Relaxed structures: HfRhIn5

Hydrostatic pressure was applied to HfRhIn5. The atoms and the lattice relaxed at each pressure.

HfRhIn5 (P4/mmm), relaxed in r2SCAN (VASP):
{"group": "P4/mmm", "cell": {"a": 4.57, "c": 7.231}, "sites": [["Hf", "1a", 0, 0, 0], ["In", "1c", 0.5, 0.5, 0], ["In", "4i", 0, 0.5, 0.2927], ["Rh", "1b", 0, 0, 0.5]]}

HfRhIn5 (P4/mmm), relaxed in r2SCAN-L (VASP):
{"group": "P4/mmm", "cell": {"a": 4.589, "c": 7.26}, "sites": [["Hf", "1a", 0, 0, 0], ["In", "1c", 0.5, 0.5, 0], ["In", "4i", 0, 0.5, 0.2919], ["Rh", "1b", 0, 0, 0.5]]}

HfRhIn5 (P4/mmm), at 0.5 GPa, relaxed in r2SCAN (VASP):
{"group": "P4/mmm", "cell": {"a": 4.562, "c": 7.22}, "sites": [["Hf", "1a", 0, 0, 0], ["In", "1c", 0.5, 0.5, 0], ["In", "4i", 0, 0.5, 0.2926], ["Rh", "1b", 0, 0, 0.5]]}

HfRhIn5 (P4/mmm), at 0.5 GPa, relaxed in PBEsol (VASP):
{"group": "P4/mmm", "cell": {"a": 4.531, "c": 7.168}, "sites": [["Hf", "1a", 0, 0, 0], ["In", "1c", 0.5, 0.5, 0], ["In", "4i", 0, 0.5, 0.2922], ["Rh", "1b", 0, 0, 0.5]]}

HfRhIn5 (P4/mmm), at 0.5 GPa, relaxed in LDA (GPAW):
{"group": "P4/mmm", "cell": {"a": 4.479, "c": 7.076}, "sites": [["Hf", "1a", 0, 0, 0], ["In", "1c", 0.5, 0.5, 0], ["In", "4i", 0, 0.5, 0.2914], ["Rh", "1b", 0, 0, 0.5]]}

HfRhIn5 (P4/mmm), at 1 GPa, relaxed in r2SCAN (VASP):
{"group": "P4/mmm", "cell": {"a": 4.554, "c": 7.208}, "sites": [["Hf", "1a", 0, 0, 0], ["In", "1c", 0.5, 0.5, 0], ["In", "4i", 0, 0.5, 0.2925], ["Rh", "1b", 0, 0, 0.5]]}

HfRhIn5 (P4/mmm), at 1 GPa, relaxed in PBEsol (VASP):
{"group": "P4/mmm", "cell": {"a": 4.524, "c": 7.156}, "sites": [["Hf", "1a", 0, 0, 0], ["In", "1c", 0.5, 0.5, 0], ["In", "4i", 0, 0.5, 0.2921], ["Rh", "1b", 0, 0, 0.5]]}

HfRhIn5 (P4/mmm), at 1 GPa, relaxed in LDA (GPAW):
{"group": "P4/mmm", "cell": {"a": 4.472, "c": 7.066}, "sites": [["Hf", "1a", 0, 0, 0], ["In", "1c", 0.5, 0.5, 0], ["In", "4i", 0, 0.5, 0.2914], ["Rh", "1b", 0, 0, 0.5]]}

HfRhIn5 (P4/mmm), at 2 GPa, relaxed in r2SCAN (VASP):
{"group": "P4/mmm", "cell": {"a": 4.538, "c": 7.187}, "sites": [["Hf", "1a", 0, 0, 0], ["In", "1c", 0.5, 0.5, 0], ["In", "4i", 0, 0.5, 0.2923], ["Rh", "1b", 0, 0, 0.5]]}

HfRhIn5 (P4/mmm), at 2 GPa, relaxed in PBEsol (VASP):
{"group": "P4/mmm", "cell": {"a": 4.509, "c": 7.134}, "sites": [["Hf", "1a", 0, 0, 0], ["In", "1c", 0.5, 0.5, 0], ["In", "4i", 0, 0.5, 0.2919], ["Rh", "1b", 0, 0, 0.5]]}

HfRhIn5 (P4/mmm), at 2 GPa, relaxed in LDA (GPAW):
{"group": "P4/mmm", "cell": {"a": 4.458, "c": 7.048}, "sites": [["Hf", "1a", 0, 0, 0], ["In", "1c", 0.5, 0.5, 0], ["In", "4i", 0, 0.5, 0.2912], ["Rh", "1b", 0, 0, 0.5]]}

HfRhIn5 (P4/mmm), at 2 GPa, relaxed in r2SCAN-L (VASP):
{"group": "P4/mmm", "cell": {"a": 4.555, "c": 7.213}, "sites": [["Hf", "1a", 0, 0, 0], ["In", "1c", 0.5, 0.5, 0], ["In", "4i", 0, 0.5, 0.2914], ["Rh", "1b", 0, 0, 0.5]]}
